Relaxed structures: MnFe2Pt3Ni6

The amount of Li in MnFe2Pt3Ni6 was varied, by putting it in place of one Ni atom (site 1 of 6) in cells of 24 and 12 atoms. In each cell the atoms and the lattice relaxed.

MnFe2Pt3Ni6 (Pmm2), spin-polarized, relaxed in SCAN (VASP):
{"group": "Pmm2", "cell": {"a": 3.644, "b": 3.645, "c": 10.881}, "sites": [["Fe", "1a", 0, 0, 0.0004], ["Fe", "1a", 0, 0, 0.3334], ["Mn", "1a", 0, 0, 0.6667], ["Ni", "1b", 0, 0.5, 0.8378], ["Ni", "1c", 0.5, 0, 0.1681], ["Ni", "1c", 0.5, 0, 0.4944], ["Ni", "1d", 0.5, 0.5, 0.0012], ["Ni", "1d", 0.5, 0.5, 0.3315], ["Ni", "1d", 0.5, 0.5, 0.6665], ["Pt", "1b", 0, 0.5, 0.1665], ["Pt", "1b", 0, 0.5, 0.4967], ["Pt", "1c", 0.5, 0, 0.8369]]}

Li substituting for Ni (site 1 of 6) in MnFe2Pt3Ni6 (Pmm2), 8.33% Li, spin-polarized, relaxed in PBEsol (our DFT code):
24
Lattice="-3.6188 3.6345 0 3.6188 3.6345 0 0 3.6345 -10.9946" pbc="T T T"
Fe 0 3.671 -10.971
Ni -1.791 5.452 -10.987
Ni 1.791 5.452 -10.987
Fe 0 7.233 -10.971
Pt 0 5.452 -9.153
Ni -1.809 7.269 -9.206
Ni 1.809 7.269 -9.206
Pt 0 9.086 -9.207
Mn 0 3.626 -7.332
Ni -1.812 5.452 -7.329
Ni 1.812 5.452 -7.329
Mn 0 7.277 -7.332
Ni 0 1.817 -5.486
Pt -1.809 3.634 -5.477
Pt 1.809 3.634 -5.477
Ni 0 5.452 -5.429
Fe 0 3.588 -3.685
Ni -1.831 5.452 -3.671
Ni 1.831 5.452 -3.671
Fe 0 7.316 -3.685
Ni 0 1.817 -1.828
Pt -1.809 3.634 -1.83
Pt 1.809 3.634 -1.83
Li 0 5.452 -1.845

Li substituting for Ni (site 1 of 6) in MnFe2Pt3Ni6 (Pmm2), 16.7% Li, spin-polarized, relaxed in PBEsol (our DFT code):
12
Lattice="0 -3.6336 0 -3.5932 0 0 0 0 -11.0955" pbc="T T T"
Ni -1.797 -1.817 -11.063
Fe 0 0 -11.05
Pt 0 -1.817 -9.255
Ni -1.797 0 -9.282
Ni -1.797 -1.817 -7.395
Mn 0 0 -7.401
Ni 0 -1.817 -5.517
Pt -1.797 0 -5.536
Ni -1.797 -1.817 -3.733
Fe 0 0 -3.735
Li 0 -1.817 -1.857
Pt -1.797 0 -1.845

Li substituting for Ni (site 1 of 6) in MnFe2Pt3Ni6 (Pmm2), 16.7% Li, spin-polarized, relaxed in SCAN (VASP):
12
Lattice="0 -3.6611 0 -3.591 0 0 0 0 -11.0363" pbc="T T T"
Ni -1.795 -1.831 -11.005
Fe 0 0 -10.988
Pt 0 -1.831 -9.212
Ni -1.795 0 -9.243
Mn 0 0 -7.365
Ni -1.795 -1.831 -7.349
Ni 0 -1.831 -5.495
Pt -1.795 0 -5.493
Ni -1.795 -1.831 -3.717
Fe 0 0 -3.711
Li 0 -1.831 -1.842
Pt -1.795 0 -1.834
